Relaxed structures: HfMoN

Films of HfMoN were cut with (100), (110) or (101) faces. Each has the bulk's composition, and bare surfaces. Indices refer to the conventional cell of the ordered crystal (P4/nmm). The in-plane lattice was held at the bulk's, and all atoms relaxed.

HfMoN (P4/nmm), relaxed in r2SCAN+rVV10+SOC:
{"group": "P4/nmm", "origin": 2, "cell": {"a": 3.171, "c": 7.778}, "sites": [["Hf", "2c", 0.25, 0.25, 0.8419], ["Mo", "2c", 0.25, 0.25, 0.4144], ["N", "2c", 0.25, 0.25, 0.1299]]}

The (100) surface of HfMoN (P4/nmm), 9.5 Å film, relaxed in r2SCAN:
18
Lattice="3.1791 0 0 0 7.8016 0 0 0 20.9186" pbc="T T F"
N 0 1.134 6.595
Mo 0 3.183 6.586
Hf 0 6.876 6.568
Mo 1.59 4.577 7.966
N 1.59 6.82 8.044
Hf 1.59 1.303 8.128
Hf 0 6.58 9.632
N 0 1.036 9.704
Mo 0 3.25 9.668
N 1.59 6.766 11.215
Hf 1.59 1.222 11.287
Mo 1.59 4.551 11.25
Hf 0 6.498 12.791
N 0 0.982 12.875
Mo 0 3.224 12.953
Mo 1.59 4.618 14.332
N 1.59 6.668 14.323
Hf 1.59 0.925 14.351

The (100) surface of HfMoN (P4/nmm), 9.5 Å film, relaxed in PBEsol:
18
Lattice="3.1683 0 0 0 7.7152 0 0 0 20.9186" pbc="T T F"
N 0 1.134 6.592
Mo 0 3.153 6.606
Hf 0 6.784 6.586
Mo 1.584 4.535 7.995
N 1.584 6.731 8.044
Hf 1.584 1.269 8.135
Hf 0 6.524 9.634
N 0 1.038 9.703
Mo 0 3.209 9.67
Mo 1.584 4.506 11.248
N 1.584 6.678 11.215
Hf 1.584 1.192 11.285
Hf 0 6.446 12.784
N 0 0.984 12.875
Mo 0 3.18 12.923
Hf 1.584 0.931 14.333
Mo 1.584 4.562 14.312
N 1.584 6.581 14.326

The (100) surface of HfMoN (P4/nmm), 9.5 Å film, relaxed in r2SCAN+rVV10+SOC:
18
Lattice="3.1711 0 0 0 7.7784 0 0 0 20.9186" pbc="T T F"
N 0 1.129 6.6
Mo 0 3.172 6.587
Hf 0 6.849 6.574
Mo 1.586 4.565 7.975
N 1.586 6.799 8.048
Hf 1.586 1.296 8.133
Hf 0 6.558 9.635
N 0 1.029 9.704
Mo 0 3.238 9.669
Mo 1.586 4.54 11.249
N 1.586 6.749 11.215
Hf 1.586 1.22 11.283
Hf 0 6.482 12.785
N 0 0.979 12.871
Mo 0 3.214 12.944
Hf 1.586 0.929 14.344
Mo 1.586 4.606 14.331
N 1.586 6.649 14.319

The (110) surface of HfMoN (P4/nmm), 9.0 Å film, relaxed in r2SCAN:
24
Lattice="7.8016 0 0 0 4.4959 0 0 0 19.7192" pbc="T T F"
N 6.764 1.124 6.445
N 1.038 3.372 6.445
Hf 1.139 1.124 6.586
Mo 4.582 1.124 6.577
Mo 3.219 3.372 6.577
Hf 6.662 3.372 6.586
N 0.998 1.124 8.704
Mo 3.233 1.124 8.705
Mo 4.569 3.372 8.705
N 6.803 3.372 8.704
Hf 6.522 1.124 8.77
Hf 1.279 3.372 8.77
Hf 1.279 1.124 10.95
Hf 6.522 3.372 10.95
Mo 4.569 1.124 11.014
N 6.803 1.124 11.015
N 0.998 3.372 11.015
Mo 3.233 3.372 11.014
Mo 3.219 1.124 13.142
Hf 6.662 1.124 13.133
Hf 1.139 3.372 13.133
Mo 4.582 3.372 13.142
N 1.038 1.124 13.274
N 6.764 3.372 13.274

The (110) surface of HfMoN (P4/nmm), 9.0 Å film, relaxed in PBEsol:
24
Lattice="7.7152 0 0 0 4.4806 0 0 0 19.7192" pbc="T T F"
N 6.668 1.12 6.439
N 1.047 3.36 6.439
Hf 1.12 1.12 6.596
Mo 4.538 1.12 6.599
Mo 3.177 3.36 6.599
Hf 6.595 3.36 6.596
N 1.001 1.12 8.708
Mo 3.192 1.12 8.715
Mo 4.523 3.36 8.715
N 6.714 3.36 8.708
Hf 6.474 1.12 8.774
Hf 1.241 3.36 8.774
Hf 1.241 1.12 10.945
Hf 6.474 3.36 10.945
Mo 4.523 1.12 11.004
N 6.714 1.12 11.011
N 1.001 3.36 11.011
Mo 3.192 3.36 11.004
Mo 3.177 1.12 13.12
Hf 6.595 1.12 13.123
Hf 1.12 3.36 13.123
Mo 4.538 3.36 13.12
N 1.047 1.12 13.28
N 6.668 3.36 13.28

The (110) surface of HfMoN (P4/nmm), 9.0 Å film, relaxed in r2SCAN+rVV10+SOC:
24
Lattice="7.7784 0 0 0 4.4846 0 0 0 19.7192" pbc="T T F"
N 6.744 1.121 6.45
N 1.035 3.363 6.45
Hf 1.137 1.121 6.591
Mo 4.57 1.121 6.58
Mo 3.208 3.363 6.58
Hf 6.641 3.363 6.591
N 0.993 1.121 8.707
Mo 3.221 1.121 8.709
Mo 4.558 3.363 8.709
N 6.785 3.363 8.707
Hf 6.504 1.121 8.773
Hf 1.274 3.363 8.773
Hf 1.274 1.121 10.947
Hf 6.504 3.363 10.947
Mo 4.558 1.121 11.01
N 6.785 1.121 11.012
N 0.993 3.363 11.012
Mo 3.221 3.363 11.01
Mo 3.208 1.121 13.139
Hf 6.641 1.121 13.128
Hf 1.137 3.363 13.128
Mo 4.57 3.363 13.139
N 1.035 1.121 13.27
N 6.744 3.363 13.27

The (101) surface of HfMoN (P4/nmm), 8.8 Å film, relaxed in r2SCAN:
18
Lattice="8.4244 0 0 0 3.1791 0 0 0 21.2405" pbc="T T F"
Hf 6.256 1.59 6.677
Mo 3.656 0 7.214
N 8.158 1.59 7.466
N 5.717 0 8.045
Mo 1.813 1.59 8.042
Hf 7.781 0 8.9
Hf 4.853 1.59 9.425
Mo 2.392 0 10.055
N 6.959 1.59 10.299
N 4.428 0 10.942
Mo 0.57 1.59 11.186
Hf 6.534 0 11.816
Hf 3.606 1.59 12.34
Mo 1.149 0 13.198
N 5.67 1.59 13.196
N 3.229 0 13.775
Mo 7.731 1.59 14.026
Hf 5.131 0 14.564

The (101) surface of HfMoN (P4/nmm), 8.8 Å film, relaxed in PBEsol:
18
Lattice="8.3404 0 0 0 3.1683 0 0 0 21.2405" pbc="T T F"
Hf 6.195 1.584 6.688
Mo 3.62 0 7.254
N 8.103 1.584 7.46
N 5.646 0 8.033
Mo 1.772 1.584 8.068
Hf 7.687 0 8.901
Hf 4.83 1.584 9.437
Mo 2.372 0 10.072
N 6.902 1.584 10.296
N 4.371 0 10.944
Mo 0.561 1.584 11.168
Hf 6.443 0 11.804
Hf 3.587 1.584 12.34
Mo 1.162 0 13.172
N 5.628 1.584 13.207
N 3.171 0 13.78
Mo 7.654 1.584 13.987
Hf 5.079 0 14.552

The (101) surface of HfMoN (P4/nmm), 8.8 Å film, relaxed in r2SCAN+rVV10+SOC:
18
Lattice="8.3999 0 0 0 3.1711 0 0 0 21.2405" pbc="T T F"
Hf 6.239 1.586 6.685
Mo 3.647 0 7.217
N 8.138 1.586 7.47
Mo 1.803 1.586 8.047
N 5.7 0 8.05
Hf 7.76 0 8.909
Hf 4.84 1.586 9.427
Mo 2.387 0 10.057
N 6.936 1.586 10.297
N 4.418 0 10.943
Mo 0.567 1.586 11.183
Hf 6.514 0 11.813
Hf 3.594 1.586 12.331
Mo 1.151 0 13.193
N 5.654 1.586 13.19
N 3.216 0 13.771
Mo 7.707 1.586 14.023
Hf 5.115 0 14.556
